Crystal record: Ba3Fe2S6 (I4/mmm)

Ba3Fe2S6 was built from Ba3Mn2S6 (I4/mmm) by replacing Mn by Fe.

We optimised the atoms and lattice with plane-wave r2SCAN in our DFT code, keeping the symmetry. We then ran the hybrid HSE06 (VASP) on the result. For comparison we relaxed it with PBEsol (our DFT code).

Computing times, on virtual CPUs of a shared AMD EPYC server
Method | k-points | One run
r2SCAN (our DFT code) | 7×7×7 | 2.4 min on 1 CPU
PBEsol (our DFT code) | 7×7×7 | 88 s on 1 CPU
r2SCAN (our DFT code, second run) | 7×7×7 | 83 s on 1 CPU
HSE06 (our DFT code) | 7×7×7 | 57 s on 16 CPUs
HSE06 (VASP) | 6×6×6 | not given
PBEsol+DMFT (w2dynamics) | 8×8×8 | not given
One run is the wall time to compute the 11-atom cell from scratch, at fixed geometry with those k-points, plus any analysis of its bands, orbitals and charges, which differs between methods. HSE06 (VASP) takes its exact exchange from every second k-point along each axis. DMFT's k-points and times are for primitive cells, which can have fewer atoms, and one run covers its bands and all the iterations of its loop.

r2SCAN tends to overstate a metal's moments. The formation energy's elemental references include the S8 molecule. HSE06 tends to make a metal's bands too wide and its moments too large, so a GGA is often nearer to measurement. The density of states is a broadened average over interpolated bands, and can be 20% or more from the value at the Fermi level itself. Bulk Ba3Fe2S6 was computed with parallel spins. At its relaxed geometry under PBEsol, the lower of two antiparallel starts ends about 240 meV per magnetic atom lower, so the moment, gap and stability given are not the ground state's.

The crystal is tetragonal (I4/mmm). Its primitive cell in POSCAR format:
Ba3Fe2S6
1.0
0 -4.7321 0
-4.7321 0 0
2.366 -2.366 -12.5181
S Fe Ba
6 2 3
Direct
0.303 0.697 0.3941
0.697 0.303 0.6059
0.5853 0.9147 0.8293
0.4147 0.0853 0.1707
0.0853 0.4147 0.8293
0.9147 0.5853 0.1707
0.3929 0.6071 0.2142
0.6071 0.3929 0.7858
0 0 0
0.1749 0.8251 0.6501
0.8251 0.1749 0.3499

Property | r2SCAN | HSE06 | PBEsol
Formation energy (eV/atom) | −1.573 | n/a | −1.324
Spin moment per atom (μB) | 0.83 | 0.90 | 0.75
Volume per atom (Å³) | 25.48 | n/a | 23.80
Bulk modulus (GPa) | n/a | n/a | 52
Density of states within 0.4 eV of E_F (states/eV per atom) | 0.41 | 0.09 | 0.68

It has no band gap in r2SCAN, and the states at the Fermi level are mainly Fe d and S p. It has none in HSE06 either. Dynamical mean-field theory (PBEsol+DMFT in w2dynamics; U = 6.6 eV and J = 0.82 eV on Fe d; a static U of 3 eV on S p) describes the paramagnet at 600 K. Such results depend on U and J, and some true Mott insulators stay metals. The paramagnet is a bad metal, in which d electrons of Fe scatter too strongly to form quasiparticles, so it has no mass enhancement. It has unscreened d moments of up to 3.1 μB.

At 0 K, r2SCAN finds no imaginary vibration at the zone centre.